Relaxed structures: Ti5W

In Ti5W, every W atom was replaced by Nb, Mo or Ta. Each began in the structure of Ti5W, and the atoms and the lattice relaxed within its symmetry.

Ti5W (Cmmm), relaxed in PBEsol:
{"group": "Cmmm", "cell": {"a": 4.525, "b": 13.868, "c": 3.137}, "sites": [["Ti", "2a", 0, 0, 0], ["Ti", "4i", 0, 0.3517, 0], ["Ti", "4j", 0, 0.1764, 0.5], ["W", "2c", 0, 0.5, 0.5]]}

Ti5Nb (Cmmm), unstable to distortion according to a learned potential, relaxed in HSE06:
{"group": "Cmmm", "cell": {"a": 4.52, "b": 14.16, "c": 3.262}, "sites": [["Nb", "2c", 0, 0.5, 0.5], ["Ti", "2a", 0, 0, 0], ["Ti", "4i", 0, 0.3535, 0], ["Ti", "4j", 0, 0.1805, 0.5]]}

Ti5Mo (Cmmm), relaxed in PBEsol:
{"group": "Cmmm", "cell": {"a": 4.534, "b": 13.847, "c": 3.121}, "sites": [["Mo", "2c", 0, 0.5, 0.5], ["Ti", "2a", 0, 0, 0], ["Ti", "4i", 0, 0.3537, 0], ["Ti", "4j", 0, 0.1779, 0.5]]}
